Relaxed structures: Cd3Hg3Se2Te4

One point defect at a time was put into Cd3Hg3Se2Te4: Se vacancy (site 1 of 2); Te vacancy (next to 3 Cd and 1 Hg). The perfect cell has 24 atoms. Its lattice was held, and the atoms relaxed.

Cd3Hg3Se2Te4 (P1), relaxed in PBEsol (our DFT code):
24
Lattice="-0.0017 -9.0102 -0.0009 -2.5964 -4.5049 7.3531 -9.0893 -2.2551 -7.3554" pbc="T T T"
Hg -9.059 -6.761 -7.311
Hg -9.058 -2.255 -7.31
Te -9.094 -11.266 -4.537
Te -9.093 -6.761 -4.537
Hg -6.442 -11.266 -3.552
Hg -6.441 -6.761 -3.552
Te -10.352 -13.517 -0.973
Te -10.352 -9.012 -0.973
Se -6.479 -11.263 -0.876
Te -2.622 -9.011 -0.908
Se -6.479 -6.757 -0.875
Te -2.621 -4.506 -0.907
Cd -7.689 -9.01 -0.096
Cd -7.688 -4.505 -0.096
Cd -3.99 -11.264 0.051
Cd -3.989 -6.759 0.051
Te -7.75 -13.517 2.731
Se -3.979 -11.261 2.717
Te -7.749 -9.012 2.732
Se -3.978 -6.756 2.718
Hg -1.475 -11.265 3.577
Cd -5.095 -9.009 3.638
Hg -1.474 -6.759 3.578
Cd -5.094 -4.504 3.638

Cd3Hg3Se2Te4 (P1), relaxed in LDA (CP2K):
24
Lattice="-0.002 -8.9569 -0.0012 -2.579 -4.478 7.3084 -9.0296 -2.2422 -7.3114" pbc="T T T"
Hg -8.993 -6.721 -7.265
Hg -8.992 -2.242 -7.264
Te -9.031 -11.2 -4.506
Te -9.03 -6.722 -4.505
Hg -6.395 -11.2 -3.516
Hg -6.394 -6.721 -3.515
Te -10.284 -13.438 -0.977
Te -10.283 -8.959 -0.976
Se -6.436 -11.196 -0.867
Te -2.601 -8.958 -0.902
Se -6.435 -6.718 -0.866
Te -2.6 -4.479 -0.902
Cd -7.64 -8.957 -0.098
Cd -7.639 -4.479 -0.097
Cd -3.963 -11.197 0.048
Cd -3.962 -6.719 0.049
Te -7.702 -13.438 2.714
Se -3.959 -11.195 2.697
Te -7.701 -8.959 2.714
Se -3.958 -6.716 2.698
Hg -1.476 -11.198 3.544
Hg -1.475 -6.72 3.544
Cd -5.063 -8.956 3.614
Cd -5.062 -4.477 3.615

A neutral Se vacancy (site 1 of 2) in Cd3Hg3Se2Te4 (P1), 24-atom cell, relaxed in PBEsol (our DFT code):
23
Lattice="-0.0017 -9.0102 -0.0009 -2.5964 -4.5049 7.3531 -9.0893 -2.2551 -7.3554" pbc="T T T"
Hg -8.719 -6.911 -7.041
Te -9.179 -11.517 -4.47
Te -9.25 -6.407 -4.393
Hg -9.981 -8.98 -3.786
Hg -6.496 -2.297 -3.689
Hg -6.578 -6.68 -3.571
Te -10.325 -13.49 -1.2
Se -6.498 -11.281 -0.931
Te -10.321 -9.053 -0.939
Se -6.479 -6.769 -0.873
Te -2.463 -8.976 -0.826
Te -2.453 -4.569 -0.771
Cd -3.95 -2.275 -0.516
Cd -7.685 -9.017 -0.065
Cd -7.728 -4.533 -0.123
Cd -4.027 -6.772 0.049
Hg -11.268 -6.661 0.193
Te -7.793 -13.47 2.724
Se -3.727 -6.774 2.724
Te -7.586 -9.053 2.775
Hg -2.955 -10.849 3.332
Cd -4.972 -8.856 3.782
Cd -5.314 -5.044 3.826

A neutral Se vacancy (site 1 of 2) in Cd3Hg3Se2Te4 (P1), 24-atom cell, relaxed in LDA (CP2K):
23
Lattice="-0.002 -8.9569 -0.0012 -2.579 -4.478 7.3084 -9.0296 -2.2422 -7.3114" pbc="T T T"
Hg -8.706 -6.852 -7.009
Te -9.116 -11.433 -4.435
Te -9.22 -6.345 -4.362
Hg -9.999 -8.912 -3.771
Hg -6.439 -2.282 -3.63
Hg -6.542 -6.616 -3.539
Te -10.265 -13.396 -1.202
Se -6.445 -11.215 -0.908
Te -10.26 -8.996 -0.937
Se -6.446 -6.728 -0.867
Te -2.433 -8.92 -0.819
Te -2.436 -4.552 -0.789
Cd -3.908 -2.26 -0.452
Cd -7.638 -8.968 -0.059
Cd -7.685 -4.503 -0.115
Cd -4.002 -6.734 0.039
Hg -11.204 -6.619 0.186
Te -7.756 -13.38 2.714
Se -3.708 -6.749 2.701
Te -7.522 -8.995 2.762
Hg -2.85 -10.839 3.272
Cd -4.88 -8.896 3.716
Cd -5.265 -4.985 3.788

A neutral Te vacancy (next to 3 Cd and 1 Hg) in Cd3Hg3Se2Te4 (P1), 24-atom cell, relaxed in PBEsol (our DFT code):
23
Lattice="-0.0017 -9.0102 -0.0009 -2.5964 -4.5049 7.3531 -9.0893 -2.2551 -7.3554" pbc="T T T"
Te -9.074 -11.256 -5.046
Te -9.103 -6.772 -4.486
Hg -6.55 -2.249 -3.782
Hg -6.477 -6.782 -3.601
Hg -10.114 -13.285 -3.523
Hg -10.171 -9.26 -3.527
Se -6.558 -11.276 -0.973
Se -6.466 -6.775 -0.855
Te -10.434 -13.708 -0.821
Te -10.436 -8.775 -0.838
Te -2.472 -4.475 -0.824
Cd -7.739 -9.032 -0.058
Cd -7.739 -4.518 -0.026
Hg -11.257 -11.234 0.104
Cd -4.191 -6.344 0.318
Cd -4.3 -2.664 0.273
Se -3.781 -11.214 2.789
Te -7.705 -9.034 2.765
Se -3.781 -6.811 2.843
Te -7.577 -13.515 2.852
Cd -5.076 -9.026 3.676
Cd -4.864 -4.498 3.655
Hg -3.835 -13.5 6.274

A neutral Te vacancy (next to 3 Cd and 1 Hg) in Cd3Hg3Se2Te4 (P1), 24-atom cell, relaxed in LDA (CP2K):
23
Lattice="-0.002 -8.9569 -0.0012 -2.579 -4.478 7.3084 -9.0296 -2.2422 -7.3114" pbc="T T T"
Te -9.023 -11.191 -5.065
Te -9.034 -6.736 -4.466
Hg -6.516 -11.187 -3.753
Hg -10.115 -13.221 -3.574
Hg -10.163 -9.198 -3.571
Hg -6.422 -6.755 -3.55
Se -6.515 -11.211 -0.979
Te -10.353 -13.618 -0.853
Te -10.363 -8.724 -0.871
Se -6.412 -6.74 -0.842
Te -2.437 -4.446 -0.819
Cd -7.689 -8.981 -0.066
Cd -7.68 -4.494 -0.021
Hg -11.188 -11.164 0.097
Cd -4.127 -6.337 0.308
Cd -4.252 -2.625 0.259
Te -7.669 -8.984 2.743
Te -7.512 -13.439 2.847
Se -3.769 -11.155 2.786
Se -3.772 -6.761 2.842
Cd -5.054 -8.971 3.654
Cd -4.824 -4.468 3.751
Hg -3.764 -13.403 6.334
